Relaxed structures: In7P3As3Sb

One point defect at a time was put into In7P3As3Sb: Sb-on-P antisite (site 2 of 3); In vacancy (site 5 of 7). The perfect cell has 28 atoms. Its lattice was held, and the atoms relaxed.

In7P3As3Sb (Imm2), relaxed in r2SCAN+D3(BJ):
{"group": "Imm2", "cell": {"a": 4.288, "b": 4.288, "c": 42.279}, "sites": [["As", "2b", 0, 0.5, 0.7191], ["As", "2b", 0, 0.5, 0.8583], ["As", "2b", 0, 0.5, 0.9973], ["In", "2a", 0, 0, 0.0332], ["In", "2a", 0, 0, 0.1831], ["In", "2a", 0, 0, 0.3224], ["In", "2a", 0, 0, 0.4614], ["In", "2a", 0, 0, 0.6006], ["In", "2a", 0, 0, 0.7551], ["In", "2a", 0, 0, 0.8941], ["P", "2b", 0, 0.5, 0.2888], ["P", "2b", 0, 0.5, 0.4278], ["P", "2b", 0, 0.5, 0.5669], ["Sb", "2b", 0, 0.5, 0.1419]]}

A neutral Sb-on-P antisite (site 2 of 3) in In7P3As3Sb (Imm2), 28-atom cell, relaxed in r2SCAN:
28
Lattice="-4.3054 -4.3059 0 4.3054 -4.3059 0 -2.1527 2.1529 21.2732" pbc="T T T"
In 0.006 -6.45 1.411
In -0.006 -2.162 1.411
P -2.153 -2.153 2.828
P 2.153 -2.153 2.817
In -2.182 -4.31 4.237
In 2.182 -4.302 4.237
Sb 0 -4.306 5.922
Sb 0 0 6.011
In 0.001 -6.41 7.695
In -0.001 -2.202 7.695
As -2.153 -2.153 9.21
As 2.153 -2.153 9.208
In -2.283 -4.306 10.723
In -2.022 0 10.723
Sb 0 -4.306 12.281
P 0 0 12.289
In -4.306 -2.278 13.848
In 0.001 -2.028 13.848
As -2.153 -2.153 15.355
As 2.153 -2.153 15.358
In -2.115 -4.304 16.863
In -2.19 -0.001 16.863
P 0 0 18.237
P 0 -4.306 18.305
In -4.31 -2.173 19.679
In 0.005 -2.133 19.679
As -2.153 -2.153 21.174
As 2.153 -2.153 21.19

A neutral Sb-on-P antisite (site 2 of 3) in In7P3As3Sb (Imm2), 28-atom cell, relaxed in PBEsol:
28
Lattice="-4.289 -4.2891 0 4.289 -4.2891 0 -2.1445 2.1445 21.154" pbc="T T T"
In 0.008 -6.423 1.406
In -0.008 -2.155 1.406
P -2.145 -2.145 2.815
P 2.145 -2.145 2.8
In -2.179 -4.294 4.208
In 2.179 -4.284 4.208
Sb 0 -4.289 5.879
Sb 0 0 5.983
In 0.002 -6.379 7.651
In -0.002 -2.199 7.651
As -2.145 -2.145 9.158
As 2.145 -2.145 9.156
In -2.278 -4.29 10.664
In -2.011 0.001 10.664
Sb 0 -4.289 12.212
P 0 0 12.221
In -4.29 -2.271 13.771
In 0.001 -2.018 13.771
As -2.145 -2.145 15.269
As 2.145 -2.145 15.273
In -2.105 -4.287 16.772
In -2.184 -0.002 16.772
P 0 0 18.131
P 0 -4.289 18.207
In -4.295 -2.167 19.567
In 0.006 -2.122 19.567
As -2.145 -2.145 21.054
As 2.145 -2.145 21.074

A neutral Sb-on-P antisite (site 2 of 3) in In7P3As3Sb (Imm2), 28-atom cell, relaxed in r2SCAN+D3(BJ):
28
Lattice="-4.2881 -4.2881 0 4.2881 -4.2881 0 -2.144 2.144 21.1393" pbc="T T T"
In 0.007 -6.423 1.401
In -0.007 -2.153 1.401
P -2.144 -2.144 2.81
P 2.144 -2.144 2.796
In -2.175 -4.293 4.207
In 2.175 -4.284 4.207
Sb 0 -4.288 5.88
Sb 0 0 5.975
In 0.001 -6.381 7.647
In -0.001 -2.195 7.647
As -2.144 -2.144 9.153
As 2.144 -2.144 9.15
In -2.275 -4.289 10.656
In -2.013 0.001 10.656
Sb 0 -4.288 12.205
P 0 0 12.212
In -4.289 -2.27 13.763
In 0.001 -2.018 13.763
As -2.144 -2.144 15.26
As 2.144 -2.144 15.263
In -2.105 -4.286 16.759
In -2.183 -0.002 16.759
P 0 0 18.12
P 0 -4.288 18.193
In -4.293 -2.166 19.555
In 0.005 -2.122 19.555
As -2.144 -2.144 21.039
As 2.144 -2.144 21.057

A neutral In vacancy (site 5 of 7) in In7P3As3Sb (Imm2), 28-atom cell, relaxed in r2SCAN:
27
Lattice="-4.3054 -4.3059 0 4.3054 -4.3059 0 -2.1527 2.1529 21.2732" pbc="T T T"
In 0 -6.459 1.363
In 0 -2.153 1.363
P -2.153 -2.152 2.84
P 2.153 -2.154 2.84
In -2.153 -4.306 4.284
In 2.153 -4.306 4.286
Sb -4.305 -4.303 6.096
Sb -0.001 -4.309 6.096
In 0 -6.459 7.903
In 0 -2.153 7.894
As -2.147 -2.153 9.426
As 2.147 -2.153 9.426
In -2.153 -4.306 11.044
In -2.153 0 11.044
P -4.305 -4.283 12.418
P 0 -4.328 12.418
In 0 -2.153 13.758
As -2.011 -6.459 15.083
As -2.295 -2.153 15.083
In -2.153 -4.306 16.614
In -2.153 0 16.614
P 0 -4.291 18.108
P 0 -0.015 18.108
In -4.305 -2.153 19.521
In 0 -2.153 19.546
As -2.147 -6.459 21.104
As -2.158 -2.153 21.104

A neutral In vacancy (site 5 of 7) in In7P3As3Sb (Imm2), 28-atom cell, relaxed in PBEsol:
27
Lattice="-4.289 -4.2891 0 4.289 -4.2891 0 -2.1445 2.1445 21.154" pbc="T T T"
In 0 -6.434 1.334
In 0 -2.145 1.331
P -2.143 -2.142 2.82
P 2.143 -2.147 2.82
In -2.145 -4.289 4.268
In 2.145 -4.289 4.274
Sb -4.287 -4.27 6.102
Sb -0.002 -4.308 6.102
In 0 -6.434 7.95
In 0 -2.145 7.89
As -2.119 -2.144 9.458
As 2.119 -2.145 9.458
In -2.145 -4.289 11.088
In -2.145 0 11.089
P 0 -4.397 12.487
P -4.289 -4.181 12.487
In 0 -2.145 13.699
As -1.882 -6.433 14.863
As -2.408 -2.145 14.863
In -2.145 -4.289 16.423
In -2.145 0 16.423
P 0 -4.26 17.922
P 0 -0.03 17.922
In -4.289 -2.145 19.328
In 0 -2.145 19.386
As -2.131 -6.433 20.942
As -2.158 -2.145 20.942

A neutral In vacancy (site 5 of 7) in In7P3As3Sb (Imm2), 28-atom cell, relaxed in r2SCAN+D3(BJ):
27
Lattice="-4.2881 -4.2881 0 4.2881 -4.2881 0 -2.144 2.144 21.1393" pbc="T T T"
In 0 -6.432 1.346
In 0 -2.144 1.345
P -2.143 -2.142 2.82
P 2.143 -2.146 2.82
In -2.144 -4.288 4.261
In 2.144 -4.288 4.265
Sb -4.287 -4.279 6.071
Sb -0.001 -4.298 6.071
In 0 -6.432 7.891
In 0 -2.144 7.86
As -2.13 -2.144 9.401
As 2.13 -2.144 9.401
In -2.144 -4.288 11.016
In -2.144 0 11.017
P 0 -4.35 12.394
P -4.288 -4.226 12.394
In 0 -2.144 13.675
As -1.96 -6.432 14.935
As -2.328 -2.144 14.935
In -2.144 -4.288 16.469
In -2.144 0 16.469
P 0 -4.267 17.961
P 0 -0.021 17.961
In -4.288 -2.144 19.366
In 0 -2.144 19.406
As -2.135 -6.432 20.955
As -2.153 -2.144 20.955
